Relaxed structures: HfSn2S6

In a sheet of HfSn2S6, one Sn atom in 8 was replaced by Ga, In or Bi. All runs used one cell of 36 atoms, in which the atoms and the in-plane lattice relaxed.

A sheet of HfSn2S6, relaxed in r2SCAN:
36
Lattice="12.7374 0 0 -6.3687 11.0309 0 0 0 15.9598" pbc="T T F"
S 4.241 0 6.527
S 10.61 0 6.527
S 1.064 1.842 6.527
S 7.432 1.842 6.527
S -2.121 3.673 6.527
S 4.248 3.673 6.527
S 1.057 5.515 6.527
S 7.426 5.515 6.527
S -2.121 7.358 6.527
S 4.248 7.358 6.527
S -5.305 9.188 6.527
S 1.064 9.188 6.527
Hf 0 0 7.98
Hf 6.369 0 7.98
Sn 3.184 1.838 7.98
Sn 9.553 1.838 7.98
Sn 0 3.677 7.98
Sn 6.369 3.677 7.98
Hf -3.184 5.515 7.98
Hf 3.184 5.515 7.98
Sn 0 7.354 7.98
Sn 6.369 7.354 7.98
Sn -3.184 9.192 7.98
Sn 3.184 9.192 7.98
S 2.127 0 9.433
S 8.496 0 9.433
S -1.064 1.842 9.433
S 5.305 1.842 9.433
S 2.121 3.673 9.433
S 8.489 3.673 9.433
S -1.057 5.515 9.433
S 5.312 5.515 9.433
S -4.248 7.358 9.433
S 2.121 7.358 9.433
S -1.064 9.188 9.433
S 5.305 9.188 9.433

A sheet of HfSn2S6, relaxed in r2SCAN+rVV10:
36
Lattice="12.6813 0 0 -6.3407 10.9823 0 0 0 15.9598" pbc="T T F"
S 4.223 0 6.522
S 10.563 0 6.522
S 1.059 1.834 6.522
S 7.4 1.834 6.522
S -2.111 3.657 6.522
S 4.229 3.657 6.522
S 1.052 5.491 6.522
S 7.393 5.491 6.522
S -2.111 7.325 6.522
S 4.229 7.325 6.522
S -5.282 9.148 6.522
S 1.059 9.148 6.522
Hf 0 0 7.98
Hf 6.341 0 7.98
Sn 3.17 1.83 7.98
Sn 9.511 1.83 7.98
Sn 0 3.661 7.98
Sn 6.341 3.661 7.98
Hf -3.17 5.491 7.98
Hf 3.17 5.491 7.98
Sn 0 7.322 7.98
Sn 6.341 7.322 7.98
Sn -3.17 9.152 7.98
Sn 3.17 9.152 7.98
S 2.118 0 9.438
S 8.459 0 9.438
S -1.059 1.834 9.438
S 5.282 1.834 9.438
S 2.111 3.657 9.438
S 8.452 3.657 9.438
S -1.052 5.491 9.438
S 5.288 5.491 9.438
S -4.229 7.325 9.438
S 2.111 7.325 9.438
S -1.059 9.148 9.438
S 5.282 9.148 9.438

Ga substituting for Sn in a sheet of HfSn2S6, 1 in 8, relaxed in r2SCAN:
36
Lattice="12.6409 0 0 -6.3204 10.9473 0 0 0 15.9598" pbc="T T F"
S 10.55 0.002 6.523
S 4.171 0.059 6.536
S 1.126 1.832 6.536
S 7.378 1.818 6.506
S -2.09 3.646 6.521
S 4.183 3.582 6.536
S 1.057 5.48 6.506
S 7.363 5.46 6.521
S -2.113 7.314 6.521
S 4.207 7.283 6.523
S 1.043 9.136 6.523
S 7.366 9.122 6.506
Hf 0.075 0.043 7.98
Hf 6.245 0.043 7.98
Ga 3.16 1.825 7.98
Sn 9.481 1.811 7.98
Sn 0.038 3.627 7.98
Sn 6.282 3.627 7.98
Hf 3.16 5.387 7.98
Hf -3.16 5.474 7.98
Sn 0.011 7.305 7.98
Sn 6.309 7.305 7.98
Sn 3.16 9.123 7.98
Sn -3.16 9.167 7.98
S 8.411 0.002 9.437
S 2.15 0.059 9.424
S 5.194 1.832 9.424
S 2.137 3.582 9.424
S 8.41 3.646 9.438
S -1.043 5.46 9.438
S -4.208 7.314 9.438
S 2.113 7.283 9.437
S 5.277 9.136 9.437
S 11.583 1.818 9.454
S 5.264 5.48 9.454
S -1.046 9.122 9.454

Ga substituting for Sn in a sheet of HfSn2S6, 1 in 8, relaxed in PBEsol:
36
Lattice="12.5235 0 0 -6.2617 10.8456 0 0 0 15.9598" pbc="T T F"
S 10.469 0.002 6.512
S 4.128 0.065 6.52
S 1.123 1.816 6.52
S 7.308 1.792 6.492
S 4.142 3.542 6.52
S -2.073 3.62 6.508
S 1.056 5.433 6.492
S 7.302 5.408 6.508
S -2.098 7.241 6.508
S 4.16 7.202 6.512
S 7.29 9.044 6.492
S 1.026 9.065 6.512
Hf 0.088 0.051 7.98
Hf 6.174 0.051 7.98
Ga 3.131 1.808 7.98
Sn 9.393 1.792 7.98
Sn 0.037 3.594 7.98
Sn 6.225 3.594 7.98
Hf 3.131 5.321 7.98
Hf -3.131 5.423 7.98
Sn 0.014 7.238 7.98
Sn 6.248 7.238 7.98
Sn 3.131 9.038 7.98
Sn -3.131 9.08 7.98
S 8.317 0.002 9.448
S 2.134 0.065 9.44
S 5.139 1.816 9.44
S 2.12 3.542 9.44
S 2.102 7.202 9.448
S 5.236 9.065 9.448
S 11.477 1.792 9.468
S 8.334 3.62 9.452
S -1.04 5.408 9.452
S 5.206 5.433 9.468
S -4.163 7.241 9.452
S -1.028 9.044 9.468

Ga substituting for Sn in a sheet of HfSn2S6, 1 in 8, relaxed in r2SCAN+rVV10:
36
Lattice="12.5849 0 0 -6.2925 10.8989 0 0 0 15.9598" pbc="T T F"
S 10.504 0.002 6.518
S 4.151 0.06 6.531
S 1.122 1.825 6.531
S 7.346 1.81 6.501
S -2.08 3.63 6.516
S 4.165 3.565 6.531
S 7.33 5.436 6.516
S 1.052 5.457 6.501
S -2.104 7.282 6.516
S 4.189 7.25 6.518
S 1.038 9.096 6.518
S 7.333 9.082 6.501
Hf 0.075 0.043 7.98
Hf 6.218 0.043 7.98
Ga 3.146 1.816 7.98
Sn 9.439 1.805 7.98
Sn 0.037 3.611 7.98
Sn 6.255 3.611 7.98
Hf -3.146 5.449 7.98
Hf 3.146 5.363 7.98
Sn 0.01 7.272 7.98
Sn 6.282 7.272 7.98
Sn -3.146 9.125 7.98
Sn 3.146 9.082 7.98
S 8.373 0.002 9.442
S 2.141 0.06 9.429
S 5.17 1.825 9.429
S 2.127 3.565 9.429
S 8.373 3.63 9.444
S -1.038 5.436 9.444
S -4.189 7.282 9.444
S 2.104 7.25 9.442
S 5.254 9.096 9.442
S 11.532 1.81 9.459
S 5.24 5.457 9.459
S -1.041 9.082 9.459

In substituting for Sn in a sheet of HfSn2S6, 1 in 8, relaxed in r2SCAN:
36
Lattice="12.7208 0 0 -6.3604 11.0165 0 0 0 15.9598" pbc="T T F"
S 1.002 1.847 6.502
S 7.428 1.837 6.516
S 4.278 3.717 6.502
S 10.591 3.668 6.524
S 1.055 5.514 6.516
S 7.422 5.518 6.524
S -2.112 7.338 6.524
S 4.231 7.347 6.527
S 1.067 9.187 6.527
S 7.418 9.173 6.516
S -2.1 10.961 6.502
S 4.242 11.008 6.527
Hf 0.045 0.026 7.98
Hf 6.315 0.026 7.98
In 3.18 1.836 7.98
Sn 9.541 1.814 7.98
Sn 0 3.672 7.98
Sn 6.36 3.672 7.98
Hf -3.18 5.508 7.98
Hf 3.18 5.456 7.98
Sn 0.019 7.355 7.98
Sn 6.341 7.355 7.98
Sn -3.18 9.181 7.98
Sn 3.18 9.18 7.98
S 11.653 1.837 9.444
S 8.49 3.668 9.436
S -1.062 5.518 9.436
S 5.305 5.514 9.444
S 2.129 7.347 9.433
S 8.473 7.338 9.436
S -1.058 9.173 9.444
S 5.294 9.187 9.433
S 2.118 11.008 9.433
S 5.358 1.847 9.458
S 2.082 3.717 9.458
S -4.26 10.961 9.458

In substituting for Sn in a sheet of HfSn2S6, 1 in 8, relaxed in PBEsol:
36
Lattice="12.594 0 0 -6.297 10.9067 0 0 0 15.9598" pbc="T T F"
S 0.993 1.83 6.479
S 7.348 1.809 6.498
S 10.48 3.636 6.51
S 4.237 3.679 6.479
S 1.056 5.459 6.498
S 7.355 5.466 6.51
S -2.092 7.258 6.51
S 4.178 7.26 6.516
S 1.05 9.112 6.516
S 7.338 9.092 6.498
S -2.081 10.852 6.479
S 4.218 10.894 6.516
Hf 0.066 0.038 7.98
Hf 6.231 0.038 7.98
In 3.148 1.818 7.98
Sn 9.445 1.789 7.98
Sn -0.001 3.636 7.98
Sn 6.298 3.636 7.98
Hf 3.148 5.377 7.98
Hf -3.148 5.453 7.98
Sn 0.025 7.286 7.98
Sn 6.272 7.286 7.98
Sn -3.149 9.088 7.98
Sn 3.149 9.089 7.98
S 2.119 7.26 9.444
S 5.247 9.112 9.444
S 2.079 10.894 9.444
S 5.304 1.83 9.48
S 11.543 1.809 9.461
S 8.411 3.636 9.45
S 2.06 3.679 9.48
S -1.058 5.466 9.45
S 5.241 5.459 9.461
S 8.389 7.258 9.45
S -1.041 9.092 9.461
S -4.216 10.852 9.48

In substituting for Sn in a sheet of HfSn2S6, 1 in 8, relaxed in r2SCAN+rVV10:
36
Lattice="12.6625 0 0 -6.3313 10.9661 0 0 0 15.9598" pbc="T T F"
S 0.999 1.839 6.495
S 7.394 1.829 6.511
S 4.259 3.699 6.495
S 10.542 3.651 6.519
S 1.051 5.489 6.511
S 7.388 5.493 6.519
S -2.102 7.304 6.519
S 4.212 7.313 6.522
S 1.061 9.145 6.522
S 7.384 9.132 6.511
S -2.092 10.911 6.495
S 4.224 10.957 6.522
Hf 0.046 0.027 7.98
Hf 6.285 0.027 7.98
In 3.166 1.828 7.98
Sn 9.497 1.806 7.98
Sn 0 3.655 7.98
Sn 6.331 3.655 7.98
Hf 3.166 5.43 7.98
Hf -3.166 5.483 7.98
Sn 0.019 7.322 7.98
Sn 6.312 7.322 7.98
Sn -3.166 9.139 7.98
Sn 3.166 9.138 7.98
S 11.6 1.829 9.449
S 8.451 3.651 9.441
S -1.057 5.493 9.441
S 5.281 5.489 9.449
S 2.12 7.313 9.438
S 8.433 7.304 9.441
S -1.053 9.132 9.449
S 5.27 9.145 9.438
S 2.107 10.957 9.438
S 5.333 1.839 9.464
S 2.072 3.699 9.464
S -4.239 10.911 9.464

Bi substituting for Sn in a sheet of HfSn2S6, 1 in 8, spin-polarized, relaxed in r2SCAN:
36
Lattice="12.8083 0 0 -6.4042 11.0923 0 0 0 15.9598" pbc="T T F"
S 0.938 1.839 6.499
S 7.476 1.862 6.531
S 10.654 3.695 6.528
S 4.326 3.815 6.499
S 1.054 5.544 6.531
S 7.479 5.564 6.528
S -2.123 7.379 6.528
S 4.271 7.412 6.532
S -5.328 9.233 6.531
S 1.081 9.234 6.532
S -2.062 10.985 6.499
S 4.254 11.085 6.532
Bi 3.202 1.849 7.98
Sn 9.606 1.845 7.98
Sn -0.033 3.716 7.98
Sn 6.437 3.716 7.98
Hf -3.202 5.546 7.98
Hf 3.202 5.572 7.98
Sn 0.003 7.397 7.98
Sn 6.401 7.397 7.98
Sn -3.202 9.206 7.98
Sn 3.202 9.244 7.98
Hf 0.022 11.079 7.98
Hf 6.382 11.079 7.98
S -1.072 1.862 9.429
S 8.558 3.695 9.432
S 5.35 5.544 9.429
S -1.075 5.564 9.432
S 2.133 7.412 9.427
S 8.527 7.379 9.432
S -1.076 9.233 9.429
S 5.323 9.234 9.427
S 2.15 11.085 9.427
S 5.467 1.839 9.461
S 2.078 3.815 9.461
S -4.343 10.985 9.461

Bi substituting for Sn in a sheet of HfSn2S6, 1 in 8, spin-polarized, relaxed in PBEsol:
36
Lattice="12.7027 0 0 -6.3513 11.0008 0 0 0 15.9598" pbc="T T F"
S 0.924 1.817 6.49
S 7.41 1.842 6.519
S 10.56 3.669 6.515
S 4.287 3.792 6.49
S 1.051 5.497 6.519
S 7.425 5.522 6.515
S -2.106 7.31 6.515
S 4.231 7.344 6.52
S -5.286 9.163 6.519
S 1.069 9.165 6.52
S -2.035 10.893 6.49
S 4.227 10.993 6.52
Bi 3.176 1.833 7.98
Sn 9.527 1.828 7.98
Sn -0.035 3.687 7.98
Sn 6.386 3.687 7.98
Hf -3.176 5.5 7.98
Hf 3.176 5.524 7.98
Sn 0.005 7.337 7.98
Sn 6.347 7.337 7.98
Sn -3.176 9.127 7.98
Sn 3.176 9.167 7.98
Hf 0.02 10.989 7.98
Hf 6.331 10.989 7.98
S -1.059 1.842 9.441
S 8.494 3.669 9.444
S -1.073 5.522 9.444
S 5.3 5.497 9.441
S 2.121 7.344 9.439
S 8.457 7.31 9.444
S -1.066 9.163 9.441
S 5.282 9.165 9.439
S 2.125 10.993 9.439
S 5.427 1.817 9.469
S 2.064 3.792 9.469
S -4.316 10.893 9.469

Bi substituting for Sn in a sheet of HfSn2S6, 1 in 8, spin-polarized, relaxed in r2SCAN+rVV10:
36
Lattice="12.7505 0 0 -6.3753 11.0423 0 0 0 15.9598" pbc="T T F"
S 0.934 1.831 6.493
S 7.442 1.853 6.525
S 10.606 3.678 6.523
S 4.306 3.797 6.493
S 1.05 5.518 6.525
S 7.445 5.539 6.523
S -2.113 7.346 6.523
S 4.252 7.378 6.527
S -5.304 9.192 6.525
S 1.076 9.192 6.527
S -2.053 10.936 6.493
S 4.235 11.035 6.527
Bi 3.188 1.84 7.98
Sn 9.563 1.836 7.98
Sn -0.032 3.699 7.98
Sn 6.407 3.699 7.98
Hf -3.188 5.521 7.98
Hf 3.188 5.547 7.98
Sn 0.003 7.364 7.98
Sn 6.372 7.364 7.98
Sn -3.188 9.165 7.98
Sn 3.188 9.202 7.98
Hf 0.023 11.029 7.98
Hf 6.352 11.029 7.98
S -1.067 1.853 9.434
S 8.52 3.678 9.437
S -1.07 5.539 9.437
S 5.326 5.518 9.434
S 8.488 7.346 9.437
S 2.124 7.378 9.433
S -1.071 9.192 9.434
S 5.299 9.192 9.433
S 2.14 11.035 9.433
S 5.441 1.831 9.467
S 2.069 3.797 9.467
S -4.323 10.936 9.467
